Relaxed structures: LaO2

In LaO2, every La atom was replaced by Sc, Y or Lu. Each began in the structure of LaO2, and the atoms and the lattice relaxed within its symmetry.

LaO2 (Immm), relaxed in r2SCAN (VASP):
{"group": "Immm", "cell": {"a": 3.734, "b": 4.409, "c": 11.992}, "sites": [["La", "4i", 0, 0, 0.3513], ["O", "4g", 0, 0.3292, 0], ["O", "4j", 0, 0.5, 0.2699]]}

LaO2 (Immm), relaxed in WC (SIESTA):
{"group": "Immm", "cell": {"a": 3.721, "b": 4.39, "c": 11.976}, "sites": [["La", "4i", 0, 0, 0.3516], ["O", "4g", 0, 0.3286, 0], ["O", "4j", 0, 0.5, 0.2691]]}

ScO2 (Immm), unstable to distortion according to a learned potential, relaxed in r2SCAN (VASP):
{"group": "Immm", "cell": {"a": 3.175, "b": 4.075, "c": 10.204}, "sites": [["O", "4g", 0, 0.3153, 0], ["O", "4j", 0, 0.5, 0.28], ["Sc", "4i", 0, 0, 0.3461]]}

ScO2 (Immm), unstable to distortion according to a learned potential, relaxed in PBEsol (VASP):
{"group": "Immm", "cell": {"a": 3.156, "b": 4.055, "c": 10.136}, "sites": [["O", "4g", 0, 0.3157, 0], ["O", "4j", 0, 0.5, 0.2803], ["Sc", "4i", 0, 0, 0.3461]]}

ScO2 (Immm), unstable to distortion according to a learned potential, relaxed in WC (SIESTA):
{"group": "Immm", "cell": {"a": 3.155, "b": 4.053, "c": 10.144}, "sites": [["O", "4g", 0, 0.3145, 0], ["O", "4j", 0, 0.5, 0.2803], ["Sc", "4i", 0, 0, 0.3461]]}

YO2 (Immm), relaxed in r2SCAN (VASP):
{"group": "Immm", "cell": {"a": 3.444, "b": 4.257, "c": 11.051}, "sites": [["O", "4g", 0, 0.3218, 0], ["O", "4j", 0, 0.5, 0.2766], ["Y", "4i", 0, 0, 0.3483]]}

YO2 (Immm), relaxed in PBEsol (VASP):
{"group": "Immm", "cell": {"a": 3.421, "b": 4.234, "c": 10.975}, "sites": [["O", "4g", 0, 0.3222, 0], ["O", "4j", 0, 0.5, 0.2766], ["Y", "4i", 0, 0, 0.3483]]}

YO2 (Immm), relaxed in WC (SIESTA):
{"group": "Immm", "cell": {"a": 3.427, "b": 4.24, "c": 11.004}, "sites": [["O", "4g", 0, 0.3211, 0], ["O", "4j", 0, 0.5, 0.2766], ["Y", "4i", 0, 0, 0.3484]]}

LuO2 (Immm), relaxed in r2SCAN (VASP):
{"group": "Immm", "cell": {"a": 3.358, "b": 4.206, "c": 10.806}, "sites": [["Lu", "4i", 0, 0, 0.3481], ["O", "4g", 0, 0.319, 0], ["O", "4j", 0, 0.5, 0.2788]]}

LuO2 (Immm), relaxed in PBEsol (VASP):
{"group": "Immm", "cell": {"a": 3.34, "b": 4.19, "c": 10.751}, "sites": [["Lu", "4i", 0, 0, 0.3479], ["O", "4g", 0, 0.3195, 0], ["O", "4j", 0, 0.5, 0.2788]]}

LuO2 (Immm), relaxed in WC (SIESTA):
{"group": "Immm", "cell": {"a": 3.34, "b": 4.194, "c": 10.763}, "sites": [["Lu", "4i", 0, 0, 0.3479], ["O", "4g", 0, 0.3184, 0], ["O", "4j", 0, 0.5, 0.2789]]}

YO2 (Immm), held on the lattice of LaO2, relaxed in r2SCAN (VASP):
{"group": "Immm", "cell": {"a": 3.734, "b": 4.409, "c": 11.992}, "sites": [["O", "4g", 0, 0.3281, 0], ["O", "4j", 0, 0.5, 0.2645], ["Y", "4i", 0, 0, 0.3432]]}

YO2 (Immm), held on the lattice of LaO2, relaxed in PBEsol (VASP):
{"group": "Immm", "cell": {"a": 3.706, "b": 4.378, "c": 11.883}, "sites": [["O", "4g", 0, 0.3284, 0], ["O", "4j", 0, 0.5, 0.2647], ["Y", "4i", 0, 0, 0.3434]]}

YO2 (Immm), held on the lattice of LaO2, relaxed in WC (SIESTA):
{"group": "Immm", "cell": {"a": 3.721, "b": 4.39, "c": 11.976}, "sites": [["O", "4g", 0, 0.3275, 0], ["O", "4j", 0, 0.5, 0.2641], ["Y", "4i", 0, 0, 0.3434]]}
